Relaxed structures: SnGeO4

In SnGeO4, one Sn atom in 4 was replaced by V, In or Sb. All runs used one cell of 24 atoms, in which the atoms and the lattice relaxed.

V substituting for Sn in SnGeO4 (Cmmm), 1 in 4, spin-polarized, relaxed in PBEsol (GPAW):
{"group": "Immm", "cell": {"a": 6.417, "b": 6.503, "c": 12.089}, "sites": [["Ge", "4j", 0, 0.5, 0.1245], ["Ge", "4j", 0, 0.5, 0.3769], ["O", "4g", 0, 0.3073, 0], ["O", "4h", 0, 0.3145, 0.5], ["O", "8l", 0, 0.3166, 0.2511], ["O", "8m", 0.2016, 0, 0.1169], ["O", "8m", 0.2078, 0, 0.374], ["Sn", "2c", 0, 0, 0.5], ["Sn", "4i", 0, 0, 0.2464], ["V", "2a", 0, 0, 0]]}

In substituting for Sn in SnGeO4 (Cmmm), 1 in 4, relaxed in PBEsol (GPAW):
{"group": "Immm", "cell": {"a": 6.486, "b": 6.622, "c": 12.228}, "sites": [["Ge", "4j", 0, 0.5, 0.1227], ["Ge", "4j", 0, 0.5, 0.3732], ["In", "2a", 0, 0, 0], ["O", "4g", 0, 0.3205, 0], ["O", "4h", 0, 0.317, 0.5], ["O", "8l", 0, 0.3161, 0.2471], ["O", "8m", 0.2057, 0, 0.375], ["O", "8m", 0.2139, 0, 0.1292], ["Sn", "2c", 0, 0, 0.5], ["Sn", "4i", 0, 0, 0.2489]]}

Sb substituting for Sn in SnGeO4 (Cmmm), 1 in 4, relaxed in PBEsol (GPAW):
{"group": "Immm", "cell": {"a": 6.513, "b": 6.567, "c": 12.307}, "sites": [["Ge", "4j", 0, 0.5, 0.1272], ["Ge", "4j", 0, 0.5, 0.376], ["O", "4g", 0, 0.3134, 0], ["O", "4h", 0, 0.3164, 0.5], ["O", "8l", 0, 0.3162, 0.2512], ["O", "8m", 0.2043, 0, 0.1232], ["O", "8m", 0.2079, 0, 0.3753], ["Sb", "2a", 0, 0, 0], ["Sn", "2c", 0, 0, 0.5], ["Sn", "4i", 0, 0, 0.2514]]}
